Magnetic moments of GeMn3CoO7 (P63)

The starting structure is that of Mn4SiO7 (P63), with the Mn on one of its sites replaced by Co, and Si replaced by Ge.

VASP relaxed the atoms and the lattice in PBE+U, with PBE PAW potentials (O, Mn_pv, Co, Ge_d), a 520 eV cutoff, Gaussian smearing of 0.05 eV, U = 3.9 eV on Mn d, U = 3.32 eV on Co d and 3×3×5 k-points along the computed cell's own vectors. r2SCAN was run once at that geometry, with no U, from the same starting spins. The spins are collinear and spin–orbit coupling is left out, so no moment has an orbital part. An atom's moment is the part within a sphere round it, so the atoms' moments needn't add up to the cell's. In a test, such moments on V to Ni lay typically 0.2 to 0.4 μB from measured ordered moments. In a test, a search of spin orders like the one below ended with antiparallel spins for three in four known antiferromagnets, and with parallel ones for seven in eight ferromagnets.

Computing times, on virtual CPUs of a shared server
Method | k-points | Work | Runs | Total CPU time
PBE+U (VASP) | 3×3×5 | 1 cell of 24 atoms, relaxed | 12 | 19 h
r2SCAN (VASP) | 3×3×5 | 1 cell of 24 atoms, fixed geometry | 1 | 60 min
A total includes any relaxation, mostly from another method's geometry, and further runs for band edges, spin states, other properties or references, whose cells and meshes can differ.

In a metal, r2SCAN tends to overstate moments. The PBE+U formation energy is against the pure elements, each relaxed by the same method but with no U on Mn or Co. It includes the fitted corrections of Wang et al. (2021) that the Materials Project uses: −0.687 eV for each O, −1.668 eV for each Mn and −1.638 eV for each Co. In a test on known compounds, such values lay typically 0.05 eV per atom from measured enthalpies, and over 0.18 in one case of ten. It doesn't show whether the crystal is stable against other compounds.

Net spin moment of the 24-atom cell: PBE+U gives 28.00 μB, r2SCAN gives 28.00 μB
Formation energy: PBE+U gives −1.883 eV/atom
Volume: PBE+U gives 11.50 Å³ per atom

In PBE+U the state given has parallel spins, and no gap or one of under 0.1 eV. Its spins started with sizes of 5 μB on Mn and 0.6 μB on Co. The crystal was first relaxed from a start with parallel spins, and two other patterns of signs were then tried at that geometry. The first state is the one given. The nearest other had antiparallel spins that cancel, and lay 58 meV per atom of Mn above it. An order that wasn't tried may lie lower. The same was done from high starting moments on Co, which ended 68 meV per atom higher, with up to 3.0 μB on Co. The relaxation kept the symmetry of the atoms and their starting spins. Any distortions of under 0.02 Å were then averaged out.

The crystal is hexagonal (P63). Its 24-atom cell in POSCAR format:
GeMn3CoO7
1.0
8.0291 0 0
-4.0145 6.9534 0
0 0 4.9433
O Mn Co Ge
14 6 2 2
Direct
0.6667 0.3333 0.1995
0.3333 0.6667 0.6995
0.1548 0.9487 0.7379
0.9487 0.794 0.2379
0.206 0.1548 0.2379
0.794 0.8452 0.7379
0.0513 0.206 0.7379
0.8452 0.0513 0.2379
0.3868 0.8864 0.2202
0.8864 0.4996 0.7202
0.5004 0.3868 0.7202
0.4996 0.6132 0.2202
0.6132 0.1136 0.7202
0.1136 0.5004 0.2202
0.7207 0.6054 0.9921
0.3946 0.1153 0.9921
0.8847 0.2793 0.9921
0.1153 0.7207 0.4921
0.6054 0.8847 0.4921
0.2793 0.3946 0.4921
0 0 0.4878
0 0 0.9878
0.3333 0.6667 0.0544
0.6667 0.3333 0.5544

Spin moments in μB, in the same order of atoms:
PBE+U: 0.02 0.02 −0.08 −0.08 −0.08 −0.08 −0.08 −0.08 0.02 0.02 0.02 0.02 0.02 0.02 4.48 4.48 4.48 4.48 4.48 4.48 0.19 0.19 0.03 0.03
r2SCAN: 0.05 0.05 −0.03 −0.03 −0.03 −0.03 −0.03 −0.03 0.06 0.06 0.06 0.06 0.06 0.06 4.35 4.35 4.35 4.35 4.35 4.35 0.21 0.21 0.03 0.03